Tetragonal LuYTl6 from first principles

This crystal was derived from LuYIn6 (P4/mmm; itself made from LuIn3 by substitution) by replacing In by Tl.

Method
We optimised the atoms and lattice with plane-wave r2SCAN in VASP, keeping the symmetry. For comparison we relaxed it with PBEsol (VASP) and the machine-learned potential PET-OMAD-S.

Computing times, on virtual CPUs of a shared Intel Xeon server
Method | k-points | One run
r2SCAN (VASP) | 9×9×4 | not given
r2SCAN (GPAW) | 9×9×4 | 6.7 min on 8 CPUs
PBEsol (VASP) | 9×9×4 | not given
LAK (VASP) | 9×9×4 | not given
PET-OMAD-S | n/a | under 1 s on 1 CPU
One run is the wall time to compute the 8-atom cell from scratch, at fixed geometry with those k-points, plus any analysis of its bands, orbitals and charges, which differs between methods.

The density of states is a broadened average over interpolated bands, and can be 20% or more from the value at the Fermi level itself.

Properties
Property | r2SCAN | PBEsol | PET-OMAD-S
Formation energy (eV/atom) | −0.242 | −0.254 | −0.254
Volume per atom (Å³) | 26.19 | 25.29 | 25.42
Bulk modulus (GPa) | n/a | n/a | 51
Density of states at E_F (states/eV per atom) | 0.45 | 0.45 | n/a

It has no band gap in r2SCAN.

Stability
At 0 K, PET-OMAD-S finds no imaginary vibration in a supercell of 32 atoms.

Structure
{"space_group": "P4/mmm (No. 123)", "abc_angstrom": [4.71, 4.71, 9.442], "angles": [90, 90, 90], "sites": [["Y", "1b", 0, 0, 0.5], ["Tl", "4i", 0, 0.5, 0.2472], ["Tl", "1c", 0.5, 0.5, 0], ["Tl", "1d", 0.5, 0.5, 0.5], ["Lu", "1a", 0, 0, 0]]}